Relaxed structures: Hf3N4

In Hf3N4, one N atom in 16 was replaced by Cl or Br. All runs used one cell of 28 atoms, in which the atoms and the lattice relaxed.

Cl substituting for N in Hf3N4 (I-43d), 1 in 16, relaxed in r2SCAN (doubtful):
{"group": "R3", "cell": {"a": 9.644, "c": 12.059}, "sites": [["Cl", "3a", 0, 0, 0.7021], ["Hf", "9b", 0.1293, 0.7067, 0.4631], ["Hf", "9b", 0.1624, 0.4417, 0.2045], ["Hf", "9b", 0.1688, 0.4594, 0.7039], ["Hf", "9b", 0.1896, 0.7256, 0.96], ["N", "3a", 0, 0, 0.1924], ["N", "3a", 0, 0, 0.4497], ["N", "3a", 0, 0, 0.9514], ["N", "9b", 0.031, 0.4557, 0.5179], ["N", "9b", 0.0413, 0.5825, 0.7651], ["N", "9b", 0.0466, 0.4698, 0.0182], ["N", "9b", 0.048, 0.5777, 0.2688]]}

Cl substituting for N in Hf3N4 (I-43d), 1 in 16, relaxed in PBEsol:
{"group": "R3", "cell": {"a": 9.469, "c": 11.846}, "sites": [["Cl", "3a", 0, 0, 0.683], ["Hf", "9b", 0.1474, 0.7101, 0.4673], ["Hf", "9b", 0.1578, 0.4423, 0.1998], ["Hf", "9b", 0.1685, 0.4572, 0.7061], ["Hf", "9b", 0.1731, 0.7122, 0.959], ["N", "3a", 0, 0, 0.1862], ["N", "3a", 0, 0, 0.4371], ["N", "3a", 0, 0, 0.9362], ["N", "9b", 0.0427, 0.4531, 0.5214], ["N", "9b", 0.0458, 0.4543, 0.0216], ["N", "9b", 0.0486, 0.5935, 0.7703], ["N", "9b", 0.0486, 0.5937, 0.2736]]}

Br substituting for N in Hf3N4 (I-43d), 1 in 16, relaxed in r2SCAN:
{"group": "R3", "cell": {"a": 10.03, "c": 11.81}, "sites": [["Br", "3a", 0, 0, 0.7112], ["Hf", "9b", 0.0987, 0.6914, 0.4568], ["Hf", "9b", 0.1464, 0.4411, 0.2073], ["Hf", "9b", 0.1669, 0.4726, 0.7024], ["Hf", "9b", 0.1914, 0.1275, 0.2964], ["N", "3a", 0, 0, 0.1847], ["N", "3a", 0, 0, 0.4516], ["N", "3a", 0, 0, 0.9555], ["N", "9b", 0.0137, 0.4538, 0.5168], ["N", "9b", 0.0288, 0.5649, 0.7648], ["N", "9b", 0.0296, 0.554, 0.2696], ["N", "9b", 0.047, 0.4835, 0.0183]]}

Br substituting for N in Hf3N4 (I-43d), 1 in 16, relaxed in PBEsol:
{"group": "R3", "cell": {"a": 9.585, "c": 11.869}, "sites": [["Br", "3a", 0, 0, 0.6863], ["Hf", "9b", 0.1304, 0.7032, 0.4646], ["Hf", "9b", 0.1515, 0.4385, 0.1987], ["Hf", "9b", 0.1686, 0.4594, 0.7033], ["Hf", "9b", 0.1777, 0.7136, 0.9597], ["N", "3a", 0, 0, 0.1891], ["N", "3a", 0, 0, 0.4381], ["N", "3a", 0, 0, 0.943], ["N", "9b", 0.0355, 0.452, 0.5215], ["N", "9b", 0.0444, 0.5919, 0.2745], ["N", "9b", 0.0462, 0.4568, 0.0221], ["N", "9b", 0.0478, 0.5893, 0.77]]}
